Relaxed structures: Sn3TeSe8

Sheets with different numbers of (0001) layers were taken from layered Sn3TeSe8, stacked as in the bulk. Indices refer to the conventional cell of the ordered crystal (R-3m). Each sheet stands free in vacuum, and its atoms and in-plane lattice relaxed.

Sn3TeSe8 (R-3m), relaxed in rVV10:
{"group": "R-3m", "cell": {"a": 7.894, "c": 18.55}, "sites": [["Se", "6c", 0, 0, 0.2526], ["Se", "18h", 0.0082, 0.5041, 0.7443], ["Sn", "9d", 0, 0.5, 0.5], ["Te", "3b", 0, 0, 0.5]]}

A sheet of Sn3TeSe8 (R-3m), 1 layer, relaxed in r2SCAN+D3(BJ):
12
Lattice="7.6963 0 0 -3.8482 6.6652 0 0 0 16.304" pbc="T T F"
Se 1.924 1.042 6.543
Se -0.06 4.478 6.543
Se 3.908 4.478 6.543
Se 5.772 1.111 6.588
Sn 0 0 8.152
Sn 3.848 0 8.152
Sn -1.924 3.333 8.152
Te 1.924 3.333 8.152
Se -1.924 5.554 9.716
Se -0.06 2.187 9.761
Se 3.908 2.187 9.761
Se 1.924 5.623 9.761

A sheet of Sn3TeSe8 (R-3m), 1 layer, relaxed in rVV10:
12
Lattice="7.8485 0 0 -3.9242 6.797 0 0 0 16.304" pbc="T T F"
Se 1.962 1.065 6.502
Se 5.886 1.133 6.547
Se -0.059 4.565 6.502
Se 3.983 4.565 6.502
Sn 0 0 8.152
Sn 3.924 0 8.152
Sn -1.962 3.398 8.152
Te 1.962 3.398 8.152
Se -0.059 2.232 9.802
Se 3.983 2.232 9.802
Se -1.962 5.664 9.757
Se 1.962 5.732 9.802

A sheet of Sn3TeSe8 (R-3m), 2 layers, relaxed in r2SCAN+D3(BJ):
24
Lattice="7.6999 0 0 -3.8499 6.6683 0 0 0 22.4861" pbc="T T F"
Se 1.925 1.039 6.47
Se 5.775 1.111 6.522
Se -0.063 4.482 6.47
Se 3.912 4.482 6.47
Sn 0.001 0 8.082
Sn 3.849 0 8.082
Sn -1.925 3.335 8.082
Te 1.925 3.334 8.071
Se -1.925 5.557 9.644
Se -0.054 2.191 9.687
Se 3.904 2.191 9.687
Se 1.925 5.62 9.687
Se 3.904 0.031 12.799
Se 7.645 0.031 12.799
Se 1.925 3.334 12.842
Se 5.775 3.271 12.799
Sn 0.001 2.223 14.404
Sn 3.849 2.223 14.404
Te -1.925 5.557 14.415
Sn 1.925 5.556 14.404
Se 5.775 1.111 15.964
Se 1.925 1.184 16.016
Se 0.063 4.409 16.016
Se 3.787 4.409 16.016

A sheet of Sn3TeSe8 (R-3m), 2 layers, relaxed in rVV10:
24
Lattice="7.8652 0 0 -3.9326 6.8114 0 0 0 22.4861" pbc="T T F"
Se 1.966 1.063 6.47
Se 5.899 1.135 6.532
Se -0.063 4.577 6.47
Se 3.995 4.577 6.47
Sn -1.966 3.407 8.128
Te 1.966 3.406 8.102
Sn -3.931 6.811 8.128
Sn -0.001 6.811 8.128
Se -1.966 5.676 9.733
Se -0.044 2.245 9.773
Se 3.977 2.245 9.773
Se 1.966 5.728 9.773
Se 3.977 0.026 12.713
Se 7.821 0.026 12.713
Se 5.899 3.354 12.713
Se 1.966 3.406 12.753
Sn 0.001 2.271 14.358
Sn 3.931 2.271 14.358
Te -1.966 5.676 14.384
Sn 1.966 5.674 14.358
Se 5.899 1.135 15.954
Se 1.966 1.207 16.016
Se 0.063 4.505 16.016
Se 3.87 4.505 16.016
